Relaxed structures: YZr4O10

Shear strain was applied to YZr4O10 between [110] and [001]. The strain is the decrease of the right angle between them, in hundredths of a radian. Indices refer to the conventional cell of the ordered crystal (I4/m). On the cubic axes of the simpler crystal in which Y and Zr aren't told apart, [001] is of the type <100> and [110] is of the type <210>. Only the atoms relaxed in the strained cells.

YZr4O10 (I4/m), relaxed in r2SCAN (VASP):
{"group": "I4/m", "cell": {"a": 8.143, "c": 5.151}, "sites": [["O", "4d", 0, 0.5, 0.25], ["O", "16i", 0.1016, 0.7923, 0.2582], ["Y", "2a", 0, 0, 0], ["Zr", "8h", 0.102, 0.3004, 0.5]]}

YZr4O10 (I4/m), relaxed in PBEsol (VASP):
{"group": "I4/m", "cell": {"a": 8.1, "c": 5.124}, "sites": [["O", "4d", 0, 0.5, 0.25], ["O", "16i", 0.1016, 0.7925, 0.258], ["Y", "2a", 0, 0, 0], ["Zr", "8h", 0.102, 0.3003, 0.5]]}

YZr4O10 (I4/m), +1.5% shear strain between [110] and [001], relaxed in r2SCAN (VASP):
{"group": "P-1", "cell": {"a": 5.151, "b": 6.273, "c": 6.308, "alpha": 80.67, "beta": 65.9, "gamma": 66.62}, "sites": [["O", "2i", 0.0492, 0.3109, 0.1073], ["O", "2i", 0.1565, 0.8937, 0.3089], ["O", "2i", 0.2499, 0.5007, 0.4996], ["O", "2i", 0.3604, 0.106, 0.6901], ["O", "2i", 0.4645, 0.6921, 0.8951], ["Y", "1a", 0, 0, 0], ["Zr", "2i", 0.1998, 0.1984, 0.4023], ["Zr", "2i", 0.3979, 0.4024, 0.8016]]}

YZr4O10 (I4/m), +1.5% shear strain between [110] and [001], relaxed in PBEsol (VASP):
{"group": "P-1", "cell": {"a": 5.124, "b": 6.239, "c": 6.274, "alpha": 80.67, "beta": 65.9, "gamma": 66.62}, "sites": [["O", "2i", 0.0497, 0.3105, 0.1069], ["O", "2i", 0.1567, 0.8936, 0.3085], ["O", "2i", 0.2496, 0.5007, 0.5001], ["O", "2i", 0.3603, 0.1055, 0.6903], ["O", "2i", 0.4641, 0.6923, 0.895], ["Y", "1a", 0, 0, 0], ["Zr", "2i", 0.1999, 0.1983, 0.4023], ["Zr", "2i", 0.3978, 0.4023, 0.8017]]}

YZr4O10 (I4/m), +3% shear strain between [110] and [001], relaxed in r2SCAN (VASP):
{"group": "P-1", "cell": {"a": 5.152, "b": 6.238, "c": 6.308, "alpha": 80.95, "beta": 65.9, "gamma": 67.34}, "sites": [["O", "2i", 0.0506, 0.1057, 0.3104], ["O", "2i", 0.1567, 0.3123, 0.8916], ["O", "2i", 0.2508, 0.4987, 0.4994], ["O", "2i", 0.3594, 0.6935, 0.1039], ["O", "2i", 0.4649, 0.8935, 0.6916], ["Y", "1a", 0, 0, 0], ["Zr", "2i", 0.1994, 0.4025, 0.1984], ["Zr", "2i", 0.3977, 0.8017, 0.4023]]}

YZr4O10 (I4/m), +3% shear strain between [110] and [001], relaxed in PBEsol (VASP):
{"group": "P-1", "cell": {"a": 5.124, "b": 6.204, "c": 6.274, "alpha": 80.95, "beta": 65.9, "gamma": 67.34}, "sites": [["O", "2i", 0.0508, 0.105, 0.3102], ["O", "2i", 0.1569, 0.3118, 0.8921], ["O", "2i", 0.2504, 0.4986, 0.5003], ["O", "2i", 0.3587, 0.6936, 0.104], ["O", "2i", 0.4648, 0.8931, 0.6921], ["Y", "1a", 0, 0, 0], ["Zr", "2i", 0.1994, 0.4024, 0.1983], ["Zr", "2i", 0.3975, 0.8018, 0.4023]]}

YZr4O10 (I4/m), +4.5% shear strain between [110] and [001], relaxed in r2SCAN (VASP):
{"group": "P-1", "cell": {"a": 5.153, "b": 6.203, "c": 6.308, "alpha": 81.22, "beta": 65.9, "gamma": 68.06}, "sites": [["O", "2i", 0.0472, 0.3137, 0.1096], ["O", "2i", 0.1563, 0.8933, 0.3079], ["O", "2i", 0.2499, 0.502, 0.4991], ["O", "2i", 0.3615, 0.1055, 0.6891], ["O", "2i", 0.462, 0.6949, 0.8973], ["Y", "1a", 0, 0, 0], ["Zr", "2i", 0.2001, 0.1982, 0.4024], ["Zr", "2i", 0.3973, 0.4028, 0.8018]]}

YZr4O10 (I4/m), +4.5% shear strain between [110] and [001], relaxed in PBEsol (VASP):
{"group": "P-1", "cell": {"a": 5.125, "b": 6.17, "c": 6.275, "alpha": 81.22, "beta": 65.9, "gamma": 68.06}, "sites": [["O", "2i", 0.0482, 0.3133, 0.1089], ["O", "2i", 0.1569, 0.8928, 0.3074], ["O", "2i", 0.2491, 0.5023, 0.5003], ["O", "2i", 0.3615, 0.1047, 0.6891], ["O", "2i", 0.4615, 0.695, 0.897], ["Y", "1a", 0, 0, 0], ["Zr", "2i", 0.2003, 0.1981, 0.4024], ["Zr", "2i", 0.3973, 0.4027, 0.8018]]}
